Computed properties of RuNiCuAl (P4mm)

The starting structure is that of RuAl (Pm-3m), with 1/2 of the Ru replaced by Ni and 1/2 of the Al replaced by Cu in one ordered arrangement.

How was it computed?
Quantum ESPRESSO relaxed the cell in PBEsol, with GBRV 1.5 ultrasoft PBEsol pseudopotentials, cutoffs of 45 Ry for the orbitals and 360 Ry for the density, and Gaussian smearing of 0.1 eV. A copy was also relaxed with the machine-learned potential SevenNet-0 and RPBE (VASP).

Computing times, on virtual CPUs of a shared server
Method | k-points | One run
PBEsol (Quantum ESPRESSO) | 12×12×7 | 1.8 min on 2 CPUs
RPBE (VASP) | 12×12×7 | not given
r2SCAN (VASP) | 12×12×7 | not given
SevenNet-0 | n/a | under 1 s on 1 CPU
One run is the wall time to compute the 4-atom cell from scratch, at fixed geometry with those k-points, plus any analysis of its bands, orbitals and charges, which differs between methods.

A machine-learned potential finds that this structure, once disturbed, distorts and gains at least 8 meV per atom. The properties listed below are for a state with no moment on Ni. The density of states is a broadened average over interpolated bands, and can be 20% or more from the value at the Fermi level itself. The k-mesh alone can make changes of about 3% in the density of states, so its trend here is hardly resolved.

Where are the atoms?
{"space_group": "P4mm (No. 99)", "abc_angstrom": [2.915, 2.915, 5.665], "angles": [90, 90, 90], "sites": [["Al", "1a", 0, 0, 0.9851], ["Ni", "1b", 0.5, 0.5, 0.747], ["Cu", "1a", 0, 0, 0.5152], ["Ru", "1b", 0.5, 0.5, 0.2527]]}

What does the calculation predict?
Property | Method and value
Formation energy (eV/atom) | PBEsol gives −0.191, SevenNet-0 gives −0.281, RPBE gives −0.197
Volume per atom (Å³) | PBEsol gives 12.04, SevenNet-0 gives 12.55, RPBE gives 12.82
Bulk modulus (GPa) | SevenNet-0 gives 177
Density of states at E_F (states/eV per atom) | PBEsol gives 0.98, RPBE gives 1.07

It has no band gap in PBEsol, and the states at the Fermi level are mainly Ru d and Ni d.

What is known of its stability?
At 0 K, PBEsol in the program VASP finds no imaginary vibration at the zone centre, though SevenNet-0 finds it unstable, with imaginary vibration in a supercell of 16 atoms (down to 50i cm⁻¹).